Pd8GeSi3 (Pm)

Pd8GeSi3 was modelled from Ni8GeSi3 (Pm; itself made from Ni2Si by substitution) by replacing Ni by Pd.

The DFT code relaxed the cell in PBEsol, with the DFT code's soft PAW datasets, plane waves to 420 eV, Gaussian smearing of 0.1 eV. A copy was also relaxed with the machine-learned potential PET-OMat-S.

Computing times, on virtual CPUs of a shared Intel Xeon (Granite Rapids) server
Method | k-points | One run
PBEsol | 6×8×4 | 2.5 min on 2 CPUs
r2SCAN | 6×8×4 | 4.7 min on 1 CPU
PET-OMat-S | n/a | under 1 s on 1 CPU
One run is the wall time to compute the 12-atom cell from scratch, at fixed geometry with those k-points, plus any analysis of its bands, orbitals and charges, which differs between methods.

The cell's proportions changed by 27% as it relaxed. The density of states is a broadened average over interpolated bands, and can be 20% or more from the value at the Fermi level itself.

Monoclinic, Pm (No. 6), with a = 6.262 Å, b = 3.702 Å, c = 7.342 Å, β = 90.2°
Si 1a (0.752, 0, 0.625), 1b (0.250, 1/2, 0.377), 1b (0.751, 1/2, 0.125)
Pd 1a (0.532, 0, 0.342), 1b (0.475, 1/2, 0.656), 1a (0.027, 0, 0.163), 1b (0.957, 1/2, 0.834), 1a (0.644, 0, 0.933), 1b (0.364, 1/2, 0.078), 1a (0.140, 0, 0.562), 1b (0.859, 1/2, 0.430)
Ge 1a (0.249, 0, 0.874)

At 0 K, PET-OMat-S finds no imaginary vibration in a supercell of 48 atoms.

Property | Method and value
Formation energy (eV/atom) | PBEsol gives −0.707, PET-OMat-S gives −0.650
Volume per atom (Å³) | PBEsol gives 14.18, PET-OMat-S gives 14.74
Bulk modulus (GPa) | PET-OMat-S gives 162
Density of states within 0.4 eV of E_F (states/eV per atom) | PBEsol gives 0.20

It has no band gap in PBEsol.